Relaxed structures: TaWN2

Biaxial strain was applied to TaWN2 in the (001) plane. Positive strain is tensile. Indices refer to the conventional cell of the ordered crystal (Imm2). On the hexagonal axes of the simpler crystal in which Ta and W aren't told apart, (001) is of the type {10-10}. The atoms and the rest of the lattice relaxed, so that the only stress is the imposed one.

TaWN2 (Imm2), +0.5% biaxial strain in the (001) plane, relaxed in PBE (VASP):
{"group": "Imm2", "cell": {"a": 2.939, "b": 5.806, "c": 5.026}, "sites": [["N", "4d", 0, 0.2518, 0.3332], ["Ta", "2a", 0, 0, 0.9992], ["W", "2b", 0, 0.5, 0.001]]}

TaWN2 (Imm2), +1% biaxial strain in the (001) plane, relaxed in PBE (VASP):
{"group": "Imm2", "cell": {"a": 2.953, "b": 5.835, "c": 5.012}, "sites": [["N", "4d", 0, 0.2521, 0.3334], ["Ta", "2a", 0, 0, 0.9991], ["W", "2b", 0, 0.5, 0.0008]]}

TaWN2 (Imm2), +1.5% biaxial strain in the (001) plane, relaxed in PBE (VASP):
{"group": "Imm2", "cell": {"a": 2.968, "b": 5.863, "c": 4.997}, "sites": [["N", "4d", 0, 0.2524, 0.3335], ["Ta", "2a", 0, 0, 0.999], ["W", "2b", 0, 0.5, 0.0007]]}

TaWN2 (Imm2), +1.5% biaxial strain in the (001) plane, other dimensions held, relaxed in PBE (VASP):
{"group": "Imm2", "cell": {"a": 2.968, "b": 5.863, "c": 5.041}, "sites": [["N", "4d", 0, 0.2523, 0.3332], ["Ta", "2a", 0, 0, 0.9992], ["W", "2b", 0, 0.5, 0.001]]}
